Relaxed structures: Al2AsN

Films of Al2AsN with (010) faces were cut to different thicknesses. Each has the bulk's composition, and bare surfaces. Indices refer to the conventional cell of the ordered crystal (Cm). The in-plane lattice was held at the bulk's, and all atoms relaxed.

The (010) surface of Al2AsN (Cm), 3.6 Å film, relaxed in r2SCAN (VASP):
16
Lattice="11.4854 -0.0323 0 -0.1154 6.1163 0 0 0 14.7835" pbc="T T F"
As 9.708 0.997 5.598
As 6.164 5.141 5.782
Al 8.484 5.232 6.462
Al 5.439 0.809 7.133
Al 8.346 2.369 7.054
Al 11.461 0.628 7.195
N 9.324 3.888 7.316
N 0.795 5.231 7.281
N 3.639 0.846 7.468
N 6.596 2.157 7.502
Al 5.661 3.702 7.589
Al 11.124 3.851 7.65
Al 2.546 5.443 7.729
Al 2.799 2.19 8.321
As 0.479 2.099 9.002
As 3.908 4.071 9.186

The (010) surface of Al2AsN (Cm), 3.6 Å film, relaxed in PBEsol (VASP):
16
Lattice="11.4491 0.0003 0 -0.0977 6.0964 0 0 0 14.7835" pbc="T T F"
As 9.686 1.036 5.556
As 6.151 5.123 5.741
Al 8.467 5.257 6.465
Al 5.433 0.806 7.132
Al 8.331 2.387 7.051
Al 11.42 0.662 7.192
N 9.304 3.911 7.332
N 0.812 5.205 7.264
N 3.628 0.863 7.452
N 6.585 2.157 7.519
Al 5.646 3.71 7.591
Al 11.108 3.854 7.651
Al 2.557 5.435 7.733
Al 2.791 2.208 8.318
As 0.476 2.075 9.043
As 3.912 4.084 9.227

The (010) surface of Al2AsN (Cm), 5.4 Å film, relaxed in r2SCAN (VASP):
24
Lattice="11.4854 -0.0323 0 -0.1154 6.1163 0 0 0 16.5671" pbc="T T F"
As 9.101 1.472 6.04
As 6.489 4.47 6.1
N 3.627 0.698 6.638
Al 11.348 0.919 6.573
N 0.569 5.48 6.716
Al 2.362 5.467 6.715
Al 5.406 0.365 6.82
Al 8.555 5.331 6.846
N 5.688 1.519 8.284
Al 3.633 1.596 8.284
As 0.677 2.403 8.284
Al 9.549 2.524 8.284
Al 5.908 3.405 8.284
As 3.458 3.969 8.284
N 9.472 4.49 8.284
Al -0.075 4.711 8.284
Al 5.406 0.365 9.747
Al 8.555 5.331 9.721
N 3.627 0.698 9.929
N 0.569 5.48 9.851
Al 2.362 5.467 9.852
Al 11.348 0.919 9.994
As 9.101 1.472 10.527
As 6.489 4.47 10.467

The (010) surface of Al2AsN (Cm), 5.4 Å film, relaxed in PBEsol (VASP):
24
Lattice="11.4491 0.0003 0 -0.0977 6.0964 0 0 0 16.5671" pbc="T T F"
As 9.022 1.532 6.037
As 6.506 4.399 6.071
N 3.615 0.744 6.614
Al 11.28 0.969 6.583
N 0.559 5.468 6.692
Al 2.358 5.492 6.712
Al 5.379 0.306 6.833
Al 8.541 5.346 6.844
N 5.694 1.475 8.284
Al 3.621 1.623 8.284
As 0.755 2.404 8.284
Al 9.495 2.556 8.284
Al 5.993 3.345 8.284
As 3.519 4.026 8.284
N 9.465 4.513 8.284
Al -0.053 4.707 8.284
Al 5.379 0.306 9.734
Al 8.541 5.346 9.723
N 0.559 5.468 9.875
Al 2.358 5.492 9.855
N 3.615 0.744 9.953
Al 11.28 0.969 9.984
As 9.022 1.532 10.53
As 6.506 4.399 10.496

The (010) surface of Al2AsN (Cm), 7.1 Å film, relaxed in r2SCAN (VASP):
32
Lattice="11.4854 -0.0323 0 -0.1154 6.1163 0 0 0 18.3506" pbc="T T F"
As 9.209 1.217 5.808
As 6.352 4.85 5.946
Al 11.302 0.714 6.733
Al 8.522 5.223 6.859
N 0.646 5.337 6.9
Al 2.44 5.531 6.973
Al 5.564 0.693 7.109
N 3.75 0.781 7.08
Al 8.466 2.265 7.959
Al 5.78 3.77 8.018
N 9.346 4.098 8.139
N 6.41 1.995 8.236
Al -0.081 4.356 8.293
As 0.727 2.085 8.403
Al 3.089 1.732 8.493
As 3.467 4.045 8.461
As 9.267 0.97 9.89
Al 8.774 4.774 9.858
As 6.412 5.127 9.947
Al 5.719 1.281 10.058
N 0.609 5.069 10.115
N 3.661 1.056 10.211
Al 0.095 0.728 10.333
Al 2.666 5.339 10.392
Al 11.249 3.735 11.242
N 9.435 3.823 11.271
Al 8.241 2.456 11.378
Al 2.837 2.181 11.492
N 6.446 2.263 11.451
Al 5.502 3.788 11.618
As 0.667 1.808 12.405
As 3.408 4.291 12.543

The (010) surface of Al2AsN (Cm), 7.1 Å film, relaxed in PBEsol (VASP):
32
Lattice="11.4491 0.0003 0 -0.0977 6.0964 0 0 0 18.3506" pbc="T T F"
As 9.137 1.264 5.776
As 6.368 4.817 5.895
Al 11.224 0.757 6.745
N 0.638 5.324 6.873
Al 8.503 5.255 6.896
N 3.758 0.787 7.045
Al 2.434 5.534 6.963
Al 5.577 0.661 7.124
Al 8.445 2.302 7.944
Al 5.774 3.761 7.982
N 9.352 4.112 8.147
N 6.406 1.993 8.24
Al -0.061 4.358 8.299
As 0.734 2.072 8.434
Al 3.107 1.723 8.481
As 3.462 4.052 8.475
As 9.235 1.004 9.876
Al 8.782 4.771 9.87
As 6.409 5.121 9.917
Al 5.713 1.309 10.051
N 0.633 5.042 10.111
N 3.676 1.063 10.203
Al 0.098 0.713 10.369
Al 2.671 5.35 10.407
Al 11.253 3.71 11.227
N 9.434 3.836 11.305
Al 8.208 2.486 11.388
Al 2.827 2.207 11.455
N 6.411 2.276 11.478
Al 5.451 3.805 11.606
As 0.693 1.769 12.456
As 3.363 4.312 12.575

The (010) surface of Al2AsN (Cm), 8.9 Å film, relaxed in r2SCAN (VASP):
40
Lattice="11.4854 -0.0323 0 -0.1154 6.1163 0 0 0 20.1342" pbc="T T F"
As 9.087 1.259 5.951
As 6.454 4.716 6.024
Al 11.25 0.766 6.704
Al 2.392 5.567 6.831
N 0.59 5.393 6.895
N 3.743 0.778 6.968
Al 5.545 0.588 7.102
Al 8.521 5.246 7.055
Al 8.449 2.299 8.104
Al 5.79 3.655 8.075
As 0.78 2.219 8.212
As 3.471 4.031 8.211
N 6.355 1.858 8.334
Al 3.128 1.72 8.422
N 9.379 4.162 8.359
Al 11.392 4.414 8.364
Al 0.066 0.916 10.067
N 3.701 0.941 10.067
Al 5.736 1.119 10.067
As 9.18 1.111 10.067
Al 8.783 4.813 10.067
As 6.413 4.86 10.067
N 0.567 5.245 10.067
Al 2.602 5.323 10.067
Al 3.128 1.72 11.712
N 6.355 1.858 11.8
N 9.379 4.162 11.775
Al 11.392 4.414 11.77
As 0.78 2.219 11.922
As 3.471 4.031 11.923
Al 8.449 2.299 12.03
Al 5.79 3.655 12.06
Al 5.545 0.588 13.032
Al 8.521 5.246 13.079
N 3.743 0.778 13.167
N 0.59 5.393 13.239
Al 2.392 5.567 13.303
Al 11.25 0.766 13.43
As 6.454 4.716 14.11
As 9.087 1.259 14.183

The (010) surface of Al2AsN (Cm), 8.9 Å film, relaxed in PBEsol (VASP):
40
Lattice="11.4491 0.0003 0 -0.0977 6.0964 0 0 0 20.1342" pbc="T T F"
As 8.996 1.304 5.923
As 6.48 4.66 5.988
Al 11.165 0.82 6.707
Al 2.374 5.595 6.815
N 3.749 0.797 6.932
N 0.572 5.39 6.866
Al 5.546 0.54 7.111
Al 8.502 5.273 7.087
Al 8.425 2.336 8.093
Al 5.787 3.625 8.052
As 0.807 2.23 8.197
As 3.467 4.052 8.198
N 6.343 1.83 8.335
Al 3.162 1.721 8.417
N 9.386 4.174 8.361
Al 11.376 4.457 8.364
Al 0.068 0.938 10.067
N 3.719 0.947 10.067
Al 5.74 1.115 10.067
As 9.134 1.131 10.067
As 6.405 4.817 10.067
Al 8.785 4.8 10.067
N 0.588 5.243 10.067
Al 2.603 5.335 10.067
Al 3.162 1.721 11.717
N 6.343 1.83 11.799
N 9.386 4.174 11.773
Al 11.376 4.457 11.77
As 0.807 2.23 11.937
As 3.467 4.052 11.936
Al 8.425 2.336 12.041
Al 5.787 3.625 12.082
Al 5.546 0.54 13.023
Al 8.502 5.273 13.048
N 3.749 0.797 13.203
N 0.572 5.39 13.268
Al 2.374 5.595 13.319
Al 11.165 0.82 13.427
As 6.48 4.66 14.146
As 8.996 1.304 14.212
